Crystal record: Cu4Zn2SnPbS8 (Pm)

Cu4Zn2SnPbS8 was built from Cu2ZnSnS4 (Pmn21) by replacing 50% of the Sn by Pb in an ordered pattern.

How was it computed?
r2SCAN: meta-GGA DFT (VASP), gave the structure
PBEsol: plane-wave DFT (VASP), relaxed for itself
PET-OMAD-S: machine-learned potential, relaxed for itself

Computing times, on virtual CPUs of a shared Intel Xeon server
Method | k-points | One run
r2SCAN (VASP) | 4×5×5 | not given
r2SCAN (GPAW) | 4×5×5 | 7.8 min on 8 CPUs
PBEsol (VASP) | 4×5×5 | not given
PET-OMAD-S | n/a | under 1 s on 1 CPU
One run is the wall time to compute the 16-atom cell from scratch, at fixed geometry with those k-points, plus any analysis of its bands, orbitals and charges, which differs between methods.

The formation energy's elemental references include the S8 molecule. The density of states is a broadened average over interpolated bands, and can be 20% or more from the value at the Fermi level itself.

Where are the atoms?
The crystal is monoclinic (Pm). Its primitive cell in extended XYZ format, in Å:
16
Lattice="7.6737 0 0 0 6.6578 0.0103 0 0.0098 6.3375" pbc="T T T"
S 0 4.685 0.843
S 3.837 2.128 4.022
S 0 2.191 3.753
S 3.837 4.436 0.755
S 1.879 5.613 4.053
S 2.061 0.986 0.895
S 5.795 5.613 4.053
S 5.612 0.986 0.895
Cu 1.946 5.548 0.036
Cu 1.92 1.119 3.156
Cu 5.727 5.548 0.036
Cu 5.754 1.119 3.156
Zn 0 4.461 3.169
Zn 3.837 2.203 0.036
Pb 0 2.251 0.005
Sn 3.837 4.421 3.205

What does the calculation predict?
Formation energy (eV/atom): r2SCAN gives −0.524, PBEsol gives −0.425, PET-OMAD-S gives −0.431
Volume per atom (Å³): r2SCAN gives 20.24, PBEsol gives 19.81, PET-OMAD-S gives 19.77
Bulk modulus (GPa): PET-OMAD-S gives 71
Density of states within 0.4 eV of E_F (states/eV per atom): r2SCAN gives 0.23, PBEsol gives 0.26

It has no band gap in r2SCAN, and the states at the Fermi level are mainly Cu d and S p.

What is known of its stability?
At 0 K, PET-OMAD-S finds no imaginary vibration in a supercell of 64 atoms.